Relaxed structures: Fe

Films of Fe with (111) faces were cut to different thicknesses. Each has the bulk's composition, and bare surfaces. The in-plane lattice was held at the bulk's, and all atoms relaxed.

The (111) surface of Fe (Im-3m), 4.9 Å film, spin-polarized, relaxed in PBE (GPAW):
6
Lattice="4.0154 0 0 -2.0077 3.4774 0 0 0 17.0819" pbc="T T F"
Fe 2.008 1.159 6.606
Fe 0 2.318 7.349
Fe 0 0 8.045
Fe 2.008 1.159 9.037
Fe 0 2.318 9.733
Fe 0 0 10.476

The (111) surface of Fe (Im-3m), 7.3 Å film, spin-polarized, relaxed in PBE (GPAW):
9
Lattice="4.0154 0 0 -2.0077 3.4774 0 0 0 19.531" pbc="T T F"
Fe 2.008 1.159 6.573
Fe 0 2.318 7.341
Fe 0 0 8.015
Fe 2.008 1.159 8.945
Fe 0 2.318 9.765
Fe 0 0 10.586
Fe 2.008 1.159 11.516
Fe 0 2.318 12.189
Fe 0 0 12.958

The (111) surface of Fe (Im-3m), 12.2 Å film, spin-polarized, relaxed in PBE (GPAW):
15
Lattice="4.0154 0 0 -2.0077 3.4774 0 0 0 24.4292" pbc="T T F"
Fe 2.008 1.159 6.552
Fe 0 2.318 7.329
Fe 0 0 8.006
Fe 2.008 1.159 8.926
Fe 0 2.318 9.75
Fe 0 0 10.573
Fe 2.008 1.159 11.395
Fe 0 2.318 12.215
Fe 0 0 13.035
Fe 2.008 1.159 13.856
Fe 0 2.318 14.679
Fe 0 0 15.503
Fe 2.008 1.159 16.423
Fe 0 2.318 17.1
Fe 0 0 17.878
